Relaxed structures: NiCuIn

In NiCuIn, every In atom was replaced by Mg, Al or Sn. Each began in the structure of NiCuIn, and the atoms and the lattice relaxed within its symmetry.

NiCuIn (P3m1), unstable to distortion according to a learned potential, relaxed in PBEsol (our DFT code):
{"group": "P3m1", "cell": {"a": 2.939, "c": 11.691}, "sites": [["Cu", "1a", 0, 0, 0.2684], ["Cu", "1c", "2/3", "1/3", 0.4209], ["In", "1c", "2/3", "1/3", 0.0859], ["In", "1c", "2/3", "1/3", 0.7409], ["Ni", "1a", 0, 0, 0.5701], ["Ni", "1a", 0, 0, 0.9138]]}

NiCuIn (P3m1), unstable to distortion according to a learned potential, relaxed in r2SCAN (our DFT code):
{"group": "P3m1", "cell": {"a": 2.973, "c": 11.645}, "sites": [["Cu", "1a", 0, 0, 0.2696], ["Cu", "1c", "2/3", "1/3", 0.4211], ["In", "1c", "2/3", "1/3", 0.0861], ["In", "1c", "2/3", "1/3", 0.7402], ["Ni", "1a", 0, 0, 0.5693], ["Ni", "1a", 0, 0, 0.9137]]}

NiCuIn (P3m1), unstable to distortion according to a learned potential, relaxed in WC (SIESTA):
{"group": "P3m1", "cell": {"a": 2.921, "c": 11.805}, "sites": [["Cu", "1a", 0, 0, 0.2687], ["Cu", "1c", "2/3", "1/3", 0.4215], ["In", "1c", "2/3", "1/3", 0.0854], ["In", "1c", "2/3", "1/3", 0.741], ["Ni", "1a", 0, 0, 0.57], ["Ni", "1a", 0, 0, 0.9135]]}

NiCuMg (P3m1), relaxed in r2SCAN (our DFT code):
{"group": "P3m1", "cell": {"a": 2.721, "c": 12.325}, "sites": [["Cu", "1a", 0, 0, 0.2616], ["Cu", "1c", "2/3", "1/3", 0.4214], ["Mg", "1c", "2/3", "1/3", 0.0817], ["Mg", "1c", "2/3", "1/3", 0.7443], ["Ni", "1a", 0, 0, 0.5773], ["Ni", "1a", 0, 0, 0.9137]]}

NiCuMg (P3m1), relaxed in WC (SIESTA):
{"group": "P3m1", "cell": {"a": 2.698, "c": 12.316}, "sites": [["Cu", "1a", 0, 0, 0.2609], ["Cu", "1c", "2/3", "1/3", 0.4211], ["Mg", "1c", "2/3", "1/3", 0.0824], ["Mg", "1c", "2/3", "1/3", 0.7446], ["Ni", "1a", 0, 0, 0.5773], ["Ni", "1a", 0, 0, 0.9136]]}

NiCuAl (P3m1), relaxed in PBEsol (our DFT code):
{"group": "P3m1", "cell": {"a": 2.663, "c": 11.687}, "sites": [["Al", "1c", "2/3", "1/3", 0.0761], ["Al", "1c", "2/3", "1/3", 0.7495], ["Cu", "1a", 0, 0, 0.2506], ["Cu", "1c", "2/3", "1/3", 0.4213], ["Ni", "1a", 0, 0, 0.5893], ["Ni", "1a", 0, 0, 0.9132]]}

NiCuAl (P3m1), relaxed in r2SCAN (our DFT code):
{"group": "P3m1", "cell": {"a": 2.665, "c": 11.726}, "sites": [["Al", "1c", "2/3", "1/3", 0.0757], ["Al", "1c", "2/3", "1/3", 0.7497], ["Cu", "1a", 0, 0, 0.2502], ["Cu", "1c", "2/3", "1/3", 0.4214], ["Ni", "1a", 0, 0, 0.5898], ["Ni", "1a", 0, 0, 0.9131]]}

NiCuAl (P3m1), relaxed in WC (SIESTA):
{"group": "P3m1", "cell": {"a": 2.657, "c": 11.737}, "sites": [["Al", "1c", "2/3", "1/3", 0.0769], ["Al", "1c", "2/3", "1/3", 0.749], ["Cu", "1a", 0, 0, 0.2514], ["Cu", "1c", "2/3", "1/3", 0.4213], ["Ni", "1a", 0, 0, 0.5882], ["Ni", "1a", 0, 0, 0.9132]]}

NiCuSn (P3m1), unstable to distortion according to a learned potential, relaxed in r2SCAN (our DFT code):
{"group": "P3m1", "cell": {"a": 3.703, "c": 8.354}, "sites": [["Cu", "1a", 0, 0, 0.2728], ["Cu", "1c", "2/3", "1/3", 0.4161], ["Ni", "1a", 0, 0, 0.5714], ["Ni", "1a", 0, 0, 0.9142], ["Sn", "1c", "2/3", "1/3", 0.093], ["Sn", "1c", "2/3", "1/3", 0.7325]]}

NiCuSn (P3m1), unstable to distortion according to a learned potential, relaxed in WC (SIESTA):
{"group": "P3m1", "cell": {"a": 3.636, "c": 8.492}, "sites": [["Cu", "1a", 0, 0, 0.2746], ["Cu", "1c", "2/3", "1/3", 0.4175], ["Ni", "1a", 0, 0, 0.5692], ["Ni", "1a", 0, 0, 0.9135], ["Sn", "1c", "2/3", "1/3", 0.0923], ["Sn", "1c", "2/3", "1/3", 0.7329]]}

NiCuMg (P3m1), held on the lattice of NiCuIn, relaxed in PBEsol (our DFT code):
{"group": "P3m1", "cell": {"a": 2.939, "c": 11.691}, "sites": [["Cu", "1a", 0, 0, 0.2668], ["Cu", "1c", "2/3", "1/3", 0.4213], ["Mg", "1c", "2/3", "1/3", 0.0843], ["Mg", "1c", "2/3", "1/3", 0.742], ["Ni", "1a", 0, 0, 0.5718], ["Ni", "1a", 0, 0, 0.9139]]}

NiCuMg (P3m1), held on the lattice of NiCuIn, relaxed in r2SCAN (our DFT code):
{"group": "P3m1", "cell": {"a": 2.973, "c": 11.645}, "sites": [["Cu", "1a", 0, 0, 0.2677], ["Cu", "1c", "2/3", "1/3", 0.4218], ["Mg", "1c", "2/3", "1/3", 0.0839], ["Mg", "1c", "2/3", "1/3", 0.7415], ["Ni", "1a", 0, 0, 0.5715], ["Ni", "1a", 0, 0, 0.9136]]}

NiCuMg (P3m1), held on the lattice of NiCuIn, relaxed in WC (SIESTA):
{"group": "P3m1", "cell": {"a": 2.921, "c": 11.805}, "sites": [["Cu", "1a", 0, 0, 0.2666], ["Cu", "1c", "2/3", "1/3", 0.4219], ["Mg", "1c", "2/3", "1/3", 0.0841], ["Mg", "1c", "2/3", "1/3", 0.7418], ["Ni", "1a", 0, 0, 0.5721], ["Ni", "1a", 0, 0, 0.9135]]}
